Crystal record: Ca6Sc2Cu3Au5 (I4mm)

Ca6Sc2Cu3Au5 was modelled from Ca3ScAu4 (P4/mmm) by replacing 37.5% of the Au by Cu in an ordered pattern.

Structure relaxed by r2SCAN in the program VASP. Relaxed separately: PBEsol (VASP) and the machine-learned potential SevenNet-0.

Computing times, on virtual CPUs of a shared Intel Xeon server
Method | k-points | One run
r2SCAN (VASP) | 7×7×7 | 5.8 min on 16 CPUs
PBEsol (VASP) | 7×7×7 | 3.1 min on 12 CPUs
SevenNet-0 | n/a | under 1 s on 1 CPU
One run is the wall time to compute the 16-atom cell from scratch, at fixed geometry with those k-points, plus any analysis of its bands, orbitals and charges, which differs between methods.

The density of states is a broadened average over interpolated bands, and can be 20% or more from the value at the Fermi level itself.

data_Ca6Sc2Cu3Au5
_symmetry_space_group_name_H-M 'I4mm'
_symmetry_Int_Tables_number 107
_cell_length_a 4.949
_cell_length_b 4.949
_cell_length_c 28.52
_cell_angle_alpha 90
_cell_angle_beta 90
_cell_angle_gamma 90
loop_
_atom_site_label
_atom_site_fract_x
_atom_site_fract_y
_atom_site_fract_z
Ca1 0 0.5 0.4997
Ca2 0 0.5 0.1282
Ca3 0 0.5 0.3714
Sc1 0 0.5 0.2512
Cu1 0 0 0.0634
Au1 0 0 0.5628
Cu2 0 0 0.4363
Au2 0 0 0.9362
Au3 0 0 0.1964
Au4 0 0 0.7014
Au5 0 0 0.3033
Cu3 0 0 0.7992

Method | Formation energy (eV/atom) | Volume per atom (Å³) | Density of states within 0.4 eV of E_F (states/eV per atom)
r2SCAN | −0.543 | 21.83 | 0.63
PBEsol | −0.504 | 21.17 | 0.65
SevenNet-0 | −0.567 | 22.36 | n/a

It has no band gap in r2SCAN.

At 0 K, SevenNet-0 finds a vibration that is very soft or unstable.